Relaxed structures from a DFT study of interstitial F in As2Se3 (C2/m)

They can include metastable forms and reference structures, such as a clean host or a free molecule. Learned potentials proposed many of the starting structures, and made any amorphous part.

A periodic cell (As20FSe30, charge -1), relaxed in r2SCAN+rVV10:
51
Lattice="-0.8078 0 9.4708 6.8407 -9.333 0.0162 6.8407 9.333 0.0162" pbc="T T T"
Se 5.141 -5.58 0.168
Se 5.14 -1.886 0.165
Se 11.894 0.052 0.316
Se 5.053 1.818 0.304
Se 4.985 5.6 0.279
As 2.726 -1.876 1.281
As 9.583 0.045 1.279
As 2.742 1.821 1.262
As 9.57 3.745 1.298
As 9.542 -3.731 1.357
Se 7.298 3.672 2.62
Se 7.299 7.527 2.623
Se 7.086 -3.735 2.742
Se 7.101 -7.457 2.769
Se 7.1 -0.007 2.765
Se 3.632 -3.732 3.12
Se 3.457 3.752 3.23
Se 10.298 -1.888 3.256
Se 3.561 0.014 3.261
Se 10.402 1.85 3.274
F 5.79 5.599 3.971
As 8.271 5.6 4.033
As 8.056 -5.608 4.114
As 8.052 -1.859 4.11
As 1.316 0.018 4.088
As 8.156 1.849 4.101
As 4.434 5.601 5.223
As 4.671 -5.654 5.305
As 4.67 -1.813 5.304
As 4.737 1.923 5.35
As 11.575 -0.054 5.369
Se 2.487 -1.847 6.266
Se 9.338 -0.024 6.272
Se 2.5 1.89 6.255
Se 9.328 3.714 6.281
Se 5.641 3.834 6.639
Se 5.639 7.366 6.64
Se 5.731 -7.496 6.703
Se 5.634 -3.734 6.698
Se 8.928 -3.733 6.669
Se 5.729 0.031 6.701
As 3.432 -3.734 8.082
As 10.073 -1.952 8.097
As 3.236 3.82 8.077
As 3.446 0.001 8.2
As 10.287 1.864 8.212
Se 1.045 -0.019 9.197
Se 7.888 1.878 9.219
Se 7.835 -5.682 9.275
Se 7.83 -1.784 9.273
Se 7.821 5.601 9.279

A periodic cell (As20FSe30, charge -1), relaxed in DD-RSH-CAM:
51
Lattice="-0.8078 0 9.4708 6.8407 -9.333 0.0162 6.8407 9.333 0.0162" pbc="T T T"
Se 5.138 1.891 0.118
Se 5.14 5.577 0.117
Se 4.949 -5.6 0.245
Se 5.036 -1.789 0.271
Se 11.879 -0.074 0.29
As 9.602 -3.752 1.322
As 2.75 -1.824 1.254
As 9.591 -0.046 1.268
As 2.757 1.883 1.307
As 9.521 3.736 1.35
Se 7.353 -7.517 2.634
Se 7.354 -3.683 2.635
Se 7.09 3.731 2.743
Se 7.131 -0.007 2.781
Se 7.129 7.475 2.783
Se 3.447 -3.754 3.237
Se 3.642 3.734 3.151
Se 10.415 -1.846 3.279
Se 3.575 -0.023 3.264
Se 10.286 1.89 3.253
F 5.83 -5.6 4.044
As 8.27 -5.6 4.036
As 8.188 -1.847 4.12
As 1.349 -0.019 4.104
As 8.055 1.86 4.11
As 8.056 5.606 4.108
As 4.469 -5.601 5.209
As 4.697 -1.912 5.344
As 4.676 1.803 5.317
As 4.678 5.663 5.319
As 11.536 0.048 5.357
Se 2.473 -1.905 6.241
Se 2.489 1.853 6.238
Se 9.33 -3.718 6.255
Se 9.315 0.037 6.26
Se 5.601 -7.372 6.633
Se 5.599 -3.827 6.635
Se 5.712 -0.047 6.697
Se 5.6 3.733 6.703
Se 8.924 3.733 6.674
Se 5.71 7.517 6.698
As 3.215 -3.831 8.06
As 10.056 1.962 8.077
As 3.413 3.733 8.071
As 10.27 -1.872 8.188
As 3.429 0.008 8.171
Se 1.056 0.027 9.236
Se 7.839 -5.601 9.337
Se 7.897 -1.897 9.252
Se 7.837 1.794 9.288
Se 7.835 5.673 9.286
